Orthorhombic Sm2YMn4Sn4 from first principles

Sm2YMn4Sn4 was derived from La3Mn4Sn4 (Immm) by replacing 33.3% of the La by Y in an ordered pattern, then replacing La by Sm.

Method
The geometry is from PBEsol (our DFT code, 420 eV cutoff) under symmetry constraints. Single-point runs followed with the hybrid HSE06 (our DFT code). Values from the machine-learned potential PET-OMat-S follow a separate relaxation.

Computing times, on virtual CPUs of a shared AMD EPYC server
Method | k-points | One run
PBEsol (our DFT code) | 7×7×7 | 1.7 min on 6 CPUs
r2SCAN (VASP) | 7×7×7 | not given
HSE06 (our DFT code) | 7×7×7 | 12 min on 16 CPUs
PET-OMat-S | n/a | under 1 s on 1 CPU
PBEsol+DMFT (w2dynamics) | 8×8×8 | not given
One run is the wall time to compute the 11-atom cell from scratch, at fixed geometry with those k-points, plus any analysis of its bands, orbitals and charges, which differs between methods. DMFT's k-points and times are for primitive cells, which can have fewer atoms, and one run covers its bands and all the iterations of its loop.

The formation energy's elemental references include antiferromagnetic fcc Mn. PBEsol: Without U the 4f levels lie too near the Fermi level. HSE06: An open 4f shell can settle in one of several states, which need not be the lowest. HSE06 tends to make a metal's bands too wide and its moments too large, so a GGA is often nearer to measurement. The spins were started parallel, and another order may lie lower.

Structure
The crystal is orthorhombic (Immm). Its primitive cell in POSCAR format:
Sm2YMn4Sn4
1.0
-4.5898 0 0
0 7.0495 0
2.2949 -3.5248 -7.368
Mn Sn Y Sm
4 4 1 2
Direct
0.6733 0.9926 0.3467
0.3267 0.0074 0.6533
0.6733 0.3541 0.3467
0.3267 0.6459 0.6533
0.5 0.7081 0
0.5 0.2919 0
0.7837 0.7837 0.5674
0.2163 0.2163 0.4326
0 0 0
0.1259 0.6259 0.2518
0.8741 0.3741 0.7482

Properties
Property | Method and value
Formation energy (eV/atom) | PBEsol gives −0.221, PET-OMat-S gives −0.331
Spin moment per atom (μB) | PBEsol gives 2.27, HSE06 gives 2.71
Volume per atom (Å³) | PBEsol gives 21.67, PET-OMat-S gives 22.53
Bulk modulus (GPa) | PET-OMat-S gives 60

It has no band gap in PBEsol, and the states at the Fermi level are mainly Sm f and Mn d. It has none in HSE06 either. Dynamical mean-field theory (PBEsol+DMFT in w2dynamics; U = 6 eV and J = 0.76 eV on Mn d; no 4f states) describes the paramagnet at 600 K. Such results depend on U and J. The paramagnet is a metal whose carriers scatter strongly off the large moments of Mn, so no mass enhancement is given. It has unscreened d moments of up to 3.4 μB.

Stability
At 0 K, PET-OMat-S finds it unstable, with imaginary vibration in a supercell of 22 atoms (down to 28i cm⁻¹).